Relaxed structures: HfPtSi

In HfPtSi, every Hf atom was replaced by Zr or Lu. Each began in the structure of HfPtSi, and the atoms and the lattice relaxed within its symmetry.

HfPtSi (Pnma), relaxed in PBEsol (VASP):
{"group": "Pnma", "cell": {"a": 6.519, "b": 3.867, "c": 7.495}, "sites": [["Hf", "4c", 0.0258, 0.25, 0.8228], ["Pt", "4c", 0.1452, 0.25, 0.4353], ["Si", "4c", 0.2392, 0.75, 0.6229]]}

ZrPtSi (Pnma), relaxed in PBEsol (VASP):
{"group": "Pnma", "cell": {"a": 6.578, "b": 3.889, "c": 7.536}, "sites": [["Pt", "4c", 0.1452, 0.25, 0.4363], ["Si", "4c", 0.2364, 0.75, 0.6224], ["Zr", "4c", 0.0249, 0.25, 0.8221]]}

LuPtSi (Pnma), relaxed in PBEsol (VASP):
{"group": "Pnma", "cell": {"a": 6.77, "b": 4.212, "c": 7.328}, "sites": [["Lu", "4c", 0.0028, 0.75, 0.1994], ["Pt", "4c", 0.1995, 0.25, 0.4149], ["Si", "4c", 0.1877, 0.75, 0.5891]]}

LuPtSi (Pnma), held on the lattice of HfPtSi, relaxed in PBEsol (VASP):
{"group": "Pnma", "cell": {"a": 6.518, "b": 3.869, "c": 7.494}, "sites": [["Lu", "4c", 0.0205, 0.25, 0.8202], ["Pt", "4c", 0.1594, 0.25, 0.4304], ["Si", "4c", 0.2208, 0.75, 0.6177]]}
